Relaxed structures: Pu4As3P

Biaxial strain was applied to Pu4As3P in the (001) plane. Positive strain is tensile. The atoms and the rest of the lattice relaxed, so that the only stress is the imposed one.

Pu4As3P (Pm-3m), +0.5% biaxial strain in the (001) plane, spin-polarized, relaxed in PBEsol:
{"group": "P4/mmm", "cell": {"a": 5.747, "c": 5.715}, "sites": [["As", "1b", 0, 0, 0.5], ["As", "2f", 0, 0.5, 0], ["P", "1d", 0.5, 0.5, 0.5], ["Pu", "1a", 0, 0, 0], ["Pu", "1c", 0.5, 0.5, 0], ["Pu", "2e", 0, 0.5, 0.5]]}

Pu4As3P (Pm-3m), +0.5% biaxial strain in the (001) plane, spin-polarized, relaxed in r2SCAN:
{"group": "P4/mmm", "cell": {"a": 5.898, "c": 5.866}, "sites": [["As", "1b", 0, 0, 0.5], ["As", "2f", 0, 0.5, 0], ["P", "1d", 0.5, 0.5, 0.5], ["Pu", "1a", 0, 0, 0], ["Pu", "1c", 0.5, 0.5, 0], ["Pu", "2e", 0, 0.5, 0.5]]}

Pu4As3P (Pm-3m), +1% biaxial strain in the (001) plane, spin-polarized, relaxed in PBEsol:
{"group": "P4/mmm", "cell": {"a": 5.776, "c": 5.712}, "sites": [["As", "1b", 0, 0, 0.5], ["As", "2f", 0, 0.5, 0], ["P", "1d", 0.5, 0.5, 0.5], ["Pu", "1a", 0, 0, 0], ["Pu", "1c", 0.5, 0.5, 0], ["Pu", "2e", 0, 0.5, 0.5]]}

Pu4As3P (Pm-3m), +1% biaxial strain in the (001) plane, spin-polarized, relaxed in r2SCAN:
{"group": "P4/mmm", "cell": {"a": 5.928, "c": 5.862}, "sites": [["As", "1b", 0, 0, 0.5], ["As", "2f", 0, 0.5, 0], ["P", "1d", 0.5, 0.5, 0.5], ["Pu", "1a", 0, 0, 0], ["Pu", "1c", 0.5, 0.5, 0], ["Pu", "2e", 0, 0.5, 0.5]]}

Pu4As3P (Pm-3m), +1.5% biaxial strain in the (001) plane, spin-polarized, relaxed in PBEsol:
{"group": "P4/mmm", "cell": {"a": 5.804, "c": 5.709}, "sites": [["As", "1b", 0, 0, 0.5], ["As", "2f", 0, 0.5, 0], ["P", "1d", 0.5, 0.5, 0.5], ["Pu", "1a", 0, 0, 0], ["Pu", "1c", 0.5, 0.5, 0], ["Pu", "2e", 0, 0.5, 0.5]]}

Pu4As3P (Pm-3m), +1.5% biaxial strain in the (001) plane, spin-polarized, relaxed in r2SCAN:
{"group": "P4/mmm", "cell": {"a": 5.957, "c": 5.858}, "sites": [["As", "1b", 0, 0, 0.5], ["As", "2f", 0, 0.5, 0], ["P", "1d", 0.5, 0.5, 0.5], ["Pu", "1a", 0, 0, 0], ["Pu", "1c", 0.5, 0.5, 0], ["Pu", "2e", 0, 0.5, 0.5]]}

Pu4As3P (Pm-3m), +1.5% biaxial strain in the (001) plane, other dimensions held, spin-polarized, relaxed in PBEsol:
{"group": "P4/mmm", "cell": {"a": 5.804, "c": 5.719}, "sites": [["As", "1b", 0, 0, 0.5], ["As", "2f", 0, 0.5, 0], ["P", "1d", 0.5, 0.5, 0.5], ["Pu", "1a", 0, 0, 0], ["Pu", "1c", 0.5, 0.5, 0], ["Pu", "2e", 0, 0.5, 0.5]]}

Pu4As3P (Pm-3m), +1.5% biaxial strain in the (001) plane, other dimensions held, spin-polarized, relaxed in r2SCAN:
{"group": "P4/mmm", "cell": {"a": 5.957, "c": 5.869}, "sites": [["As", "1b", 0, 0, 0.5], ["As", "2f", 0, 0.5, 0], ["P", "1d", 0.5, 0.5, 0.5], ["Pu", "1a", 0, 0, 0], ["Pu", "1c", 0.5, 0.5, 0], ["Pu", "2e", 0, 0.5, 0.5]]}
